Relaxed structures from a DFT study of H on As's site in AlAs (F-43m); neutral, H relaxed off the site, like an interstitial beside a vacancy

They can include metastable forms, forms that only their symmetry keeps from distorting, and reference structures, such as a clean host or a free molecule. Many lattices were held, and may come from another functional.

A supercell with the defect (32 Al, 31 As and 1 H atoms), relaxed in r2SCAN:
64
Lattice="0 11.3537 0 -11.3537 0 0 0 0 11.3537" pbc="T T T"
Al -5.711 0.021 0.015
Al -2.79 2.825 0.014
Al -11.329 5.639 0.015
Al -5.737 5.613 0.025
Al -8.525 8.56 0.014
Al -2.764 8.586 0.025
As -7.271 4.079 1.326
As -1.231 10.12 1.327
As -4.251 1.423 1.414
As -9.927 7.099 1.415
As -4.25 7.1 1.406
As -1.28 4.129 1.476
As -7.221 10.07 1.477
H -9.928 1.422 2.792
Al -5.715 2.85 2.786
Al -8.5 5.635 2.786
Al -2.795 5.643 2.82
Al -5.707 8.555 2.82
Al -0.001 8.563 2.786
Al -2.787 11.349 2.786
Al -8.643 0.137 3.028
Al -11.213 2.708 3.028
As -4.274 4.258 4.213
As -7.092 7.076 4.214
As -1.409 7.123 4.214
As -4.228 9.941 4.214
As -1.437 1.378 4.307
As -7.065 1.466 4.307
As -9.884 4.285 4.307
As -9.972 9.913 4.307
Al -8.482 2.868 5.741
Al -2.867 2.856 5.665
Al -5.662 5.688 5.659
Al -0.007 5.716 5.665
Al -8.494 8.483 5.665
Al -2.839 8.511 5.659
Al -5.635 11.343 5.665
Al -0.02 11.33 5.741
As -9.928 1.422 7.102
As -4.25 1.423 7.109
As -7.058 4.293 7.131
As -1.45 4.299 7.055
As -9.927 7.1 7.108
As -4.25 7.099 7.095
As -7.051 9.9 7.055
As -1.444 9.906 7.132
Al -5.662 2.848 8.544
Al -0.033 2.881 8.462
Al -8.502 5.688 8.544
Al -2.842 5.691 8.536
Al -5.659 8.508 8.536
Al 0.001 8.511 8.545
Al -8.469 11.317 8.462
Al -2.84 11.351 8.545
As -7.107 1.401 9.901
As -1.394 1.444 9.902
As -9.949 4.243 9.901
As -9.906 9.956 9.902
As -4.236 4.257 9.974
As -7.093 7.114 9.974
As -1.408 7.085 9.975
As -4.265 9.942 9.975
Al -10.99 0.361 11.271
Al -8.866 2.484 11.27

A supercell with the defect (108 Al, 107 As and 1 H atoms), relaxed in r2SCAN:
216
Lattice="0 17.0306 0 -17.0306 0 0 0 0 17.0306" pbc="T T T"
Al -11.408 0.023 0.002
Al -5.665 0.007 0.003
Al -8.527 2.832 0.003
Al -2.784 2.816 0.002
Al -17.008 5.623 0.002
Al -11.468 5.563 0.014
Al -5.663 5.666 0.008
Al -14.199 8.504 0.003
Al -8.54 8.491 0.011
Al -2.827 8.502 0.008
Al -17.024 11.366 0.003
Al -11.365 11.367 0.008
Al -5.652 11.378 0.011
Al -14.215 14.247 0.002
Al -8.529 14.204 0.008
Al -2.724 14.306 0.014
As -12.983 4.048 1.336
As -1.21 15.821 1.336
As -9.959 1.42 1.417
As -4.233 1.419 1.417
As -7.098 4.25 1.418
As -9.996 7.035 1.397
As -4.211 7.05 1.434
As -15.611 7.071 1.417
As -12.78 9.933 1.418
As -7.096 9.934 1.415
As -1.412 9.936 1.418
As -15.612 12.797 1.417
As -9.981 12.819 1.434
As -4.197 12.834 1.397
As -7.095 15.619 1.418
As -1.265 4.103 1.469
As -12.927 15.765 1.469
Al -8.524 0.008 2.827
H -15.611 1.419 2.779
Al -11.411 2.845 2.8
Al -5.668 2.831 2.827
Al -14.186 5.619 2.8
Al -2.76 5.598 2.835
Al -8.533 5.669 2.825
Al -17.023 8.506 2.827
Al -11.362 8.497 2.825
Al -5.661 8.499 2.828
Al -14.2 11.363 2.827
Al -8.531 11.37 2.828
Al -2.83 11.372 2.825
Al -5.658 14.201 2.825
Al -0.006 14.25 2.8
Al -11.432 14.271 2.835
Al -2.781 17.024 2.8
Al -14.333 0.141 3.033
Al -16.889 2.697 3.033
As -7.096 1.419 4.245
As -9.965 4.248 4.229
As -12.783 7.065 4.229
As -7.103 7.091 4.238
As -15.611 9.934 4.245
As -9.939 9.928 4.238
As -4.253 9.941 4.238
As -7.089 12.778 4.238
As -1.409 12.804 4.229
As -4.227 15.621 4.229
As -1.434 1.379 4.321
As -12.758 1.459 4.321
As -4.246 4.246 4.251
As -15.571 4.273 4.321
As -1.408 7.085 4.251
As -12.784 12.784 4.251
As -15.652 15.596 4.321
As -9.946 15.622 4.251
Al -5.663 0 5.652
Al -8.529 2.839 5.652
Al -2.848 2.847 5.701
Al -11.352 5.679 5.667
Al -5.676 5.678 5.658
Al -0.008 5.686 5.701
Al -14.192 8.502 5.652
Al -8.514 8.517 5.664
Al -2.839 8.515 5.658
Al -11.353 11.354 5.658
Al -5.678 11.352 5.664
Al 0 11.367 5.652
Al -14.184 14.183 5.701
Al -8.516 14.191 5.658
Al -2.84 14.19 5.667
Al -11.344 17.022 5.701
Al -14.168 2.863 5.754
Al -0.024 17.006 5.754
As -15.611 1.419 7.125
As -9.926 1.425 7.101
As -4.267 1.413 7.101
As -12.746 4.285 7.138
As -7.106 4.258 7.073
As -1.425 4.264 7.112
As -15.606 7.105 7.101
As -9.932 7.099 7.087
As -4.263 7.102 7.082
As -12.772 9.925 7.073
As -7.096 9.934 7.087
As -1.42 9.944 7.073
As -15.617 12.764 7.101
As -9.929 12.767 7.082
As -4.26 12.77 7.087
As -12.767 15.605 7.112
As -7.087 15.611 7.073
As -1.446 15.584 7.138
Al -11.334 2.843 8.534
Al -5.694 2.841 8.506
Al -0.005 2.844 8.531
Al -14.187 5.697 8.534
Al -8.511 5.68 8.508
Al -2.852 5.69 8.517
Al -11.351 8.519 8.508
Al -5.679 8.517 8.512
Al -0.003 8.533 8.506
Al -14.189 11.337 8.506
Al -2.841 11.35 8.508
Al -8.513 11.352 8.512
Al -11.34 14.179 8.517
Al -5.681 14.19 8.508
Al -0.005 14.172 8.534
Al -14.187 17.025 8.531
Al -8.498 17.028 8.506
Al -2.858 17.026 8.534
As -12.762 1.419 9.935
As -7.096 1.419 9.94
As -1.431 1.419 9.935
As -15.611 4.269 9.935
As -9.916 4.265 9.947
As -4.28 4.266 9.923
As -12.766 7.115 9.947
As -7.098 7.098 9.935
As -1.428 7.119 9.923
As -15.611 9.934 9.94
As -9.932 9.933 9.935
As -4.26 9.936 9.935
As -12.765 12.75 9.923
As -7.095 12.771 9.935
As -1.426 12.754 9.947
As -15.612 15.6 9.935
As -9.912 15.603 9.923
As -4.276 15.604 9.947
Al 0 0 11.346
Al -14.192 2.839 11.346
Al -2.861 2.844 11.337
Al -0.005 5.7 11.337
Al -14.187 14.17 11.337
Al -11.331 17.025 11.337
Al -5.685 0 11.371
Al -8.507 2.839 11.371
Al -11.346 5.685 11.357
Al -5.685 5.681 11.364
Al -14.192 8.524 11.371
Al -8.515 8.515 11.36
Al -2.842 8.524 11.364
Al -11.35 11.346 11.364
Al 0 11.346 11.371
Al -5.677 11.354 11.36
Al -8.507 14.189 11.364
Al -2.846 14.184 11.357
As -1.448 4.287 12.724
As -12.744 15.582 12.724
As -15.611 1.419 12.754
As -9.936 1.415 12.777
As -4.256 1.423 12.777
As -12.771 4.26 12.758
As -7.092 4.258 12.798
As -15.616 7.094 12.777
As -9.932 7.099 12.788
As -4.263 7.101 12.783
As -12.772 9.938 12.798
As -7.096 9.934 12.782
As -1.42 9.93 12.798
As -15.607 12.774 12.777
As -9.929 12.767 12.783
As -4.261 12.77 12.788
As -7.1 15.61 12.798
As -1.421 15.609 12.758
Al -0.034 2.872 14.125
Al -14.158 16.997 14.125
Al -8.528 0 14.212
Al -2.821 0.003 14.186
Al -11.371 2.836 14.186
Al -5.664 2.838 14.212
Al -14.195 5.66 14.186
Al -8.525 5.673 14.215
Al -2.839 5.678 14.195
Al -11.357 8.506 14.215
Al -5.68 8.518 14.207
Al 0 8.502 14.212
Al -14.192 11.367 14.212
Al -8.512 11.351 14.207
Al -2.835 11.363 14.215
Al -17.028 14.21 14.186
Al -11.352 14.191 14.195
Al -5.667 14.196 14.215
As -12.802 1.401 15.567
As -7.096 1.419 15.621
As -1.391 1.437 15.567
As -15.63 4.229 15.567
As -9.958 4.242 15.619
As -4.228 4.249 15.635
As -12.788 7.073 15.619
As -7.094 7.09 15.629
As -1.411 7.067 15.635
As -15.611 9.934 15.621
As -9.941 9.937 15.629
As -4.252 9.932 15.629
As -12.782 12.802 15.635
As -7.099 12.779 15.629
As -1.404 12.796 15.619
As -15.593 15.64 15.567
As -9.964 15.62 15.635
As -4.235 15.627 15.619
Al -16.656 0.375 16.942
Al -14.567 2.464 16.942

A supercell with the defect (32 Al, 31 As and 1 H atoms), relaxed in HSE06 with r2SCAN's correction to the forces for the k-mesh:
64
Lattice="0 11.3524 0 -11.3524 0 0 0 0 11.3524" pbc="T T T"
Al -5.718 0.02 0.015
Al -2.796 2.822 0.014
Al -11.334 5.636 0.015
Al -5.746 5.609 0.027
Al -8.532 8.558 0.015
Al -2.768 8.586 0.027
As -7.283 4.071 1.322
As -1.233 10.122 1.323
As -4.258 1.42 1.416
As -9.934 7.096 1.416
As -4.258 7.096 1.406
As -1.287 4.126 1.477
As -7.229 10.067 1.477
H -9.934 1.42 2.789
Al -5.723 2.849 2.783
Al -8.505 5.631 2.784
Al -2.801 5.641 2.819
Al -5.713 8.553 2.819
Al -0.009 8.563 2.784
Al -2.792 11.345 2.784
Al -8.645 0.132 3.032
Al -11.223 2.709 3.032
As -4.282 4.254 4.213
As -7.1 7.072 4.213
As -1.417 7.12 4.213
As -4.234 9.938 4.213
As -1.446 1.374 4.31
As -7.071 1.465 4.309
As -9.889 4.283 4.309
As -9.98 9.908 4.31
Al -8.488 2.866 5.741
Al -2.875 2.855 5.665
Al -5.668 5.686 5.658
Al -0.014 5.715 5.665
Al -8.499 8.479 5.665
Al -2.845 8.509 5.658
Al -5.639 11.34 5.665
Al -0.026 11.328 5.742
As -9.934 1.42 7.105
As -4.257 1.42 7.111
As -7.064 4.29 7.131
As -1.458 4.297 7.055
As -9.934 7.097 7.11
As -4.258 7.096 7.095
As -7.057 9.896 7.055
As -1.452 9.902 7.132
Al -5.668 2.847 8.544
Al -0.041 2.88 8.462
Al -8.508 5.686 8.544
Al -2.849 5.689 8.535
Al -5.665 8.505 8.535
Al -0.006 8.509 8.545
Al -8.474 11.313 8.462
Al -2.845 11.348 8.545
As -7.115 1.399 9.902
As -1.4 1.441 9.904
As -9.955 4.238 9.902
As -9.913 9.954 9.904
As -4.243 4.254 9.975
As -7.1 7.111 9.975
As -1.415 7.082 9.975
As -4.273 9.939 9.975
Al -10.986 0.369 11.269
Al -8.879 2.475 11.268

A supercell with the defect (32 Al, 31 As and 1 H atoms), relaxed in PBEsol with r2SCAN's correction to the forces for the k-mesh:
64
Lattice="0 11.3638 0 -11.3638 0 0 0 0 11.3638" pbc="T T T"
Al -5.724 0.019 0.014
Al -2.798 2.823 0.014
Al -11.345 5.64 0.014
Al -5.755 5.609 0.03
Al -8.541 8.566 0.014
Al -2.767 8.597 0.03
As -7.299 4.064 1.315
As -1.224 10.139 1.315
As -4.262 1.42 1.417
As -9.944 7.102 1.417
As -4.262 7.102 1.403
As -1.288 4.128 1.478
As -7.236 10.076 1.478
H -9.944 1.42 2.777
Al -5.731 2.852 2.783
Al -8.512 5.633 2.783
Al -2.803 5.645 2.82
Al -5.719 8.561 2.82
Al -0.01 8.573 2.783
Al -2.791 11.354 2.783
Al -8.656 0.134 3.019
Al -11.229 2.707 3.019
As -4.288 4.258 4.213
As -7.106 7.076 4.213
As -1.418 7.128 4.213
As -4.236 9.946 4.213
As -1.447 1.376 4.31
As -7.077 1.464 4.31
As -9.9 4.287 4.31
As -9.988 9.917 4.31
Al -8.497 2.866 5.746
Al -2.879 2.857 5.669
Al -5.674 5.69 5.663
Al -0.015 5.721 5.669
Al -8.507 8.485 5.669
Al -2.848 8.516 5.663
Al -5.643 11.348 5.669
Al -0.025 11.339 5.746
As -9.944 1.42 7.114
As -4.262 1.42 7.121
As -7.07 4.293 7.138
As -1.461 4.301 7.062
As -9.944 7.102 7.121
As -4.262 7.102 7.102
As -7.063 9.903 7.062
As -1.453 9.91 7.138
Al -0.04 2.882 8.472
Al -2.853 5.694 8.546
Al -5.669 8.511 8.546
Al -8.482 11.324 8.472
Al -5.677 2.849 8.557
Al -8.515 5.687 8.557
Al -0.007 8.518 8.557
Al -2.845 11.357 8.557
As -7.13 1.404 9.92
As -1.394 1.436 9.92
As -9.96 4.234 9.92
As -9.928 9.97 9.92
As -4.248 4.257 9.987
As -7.107 7.116 9.987
As -1.417 7.088 9.987
As -4.276 9.947 9.987
Al -10.986 0.378 11.307
Al -8.9 2.464 11.307
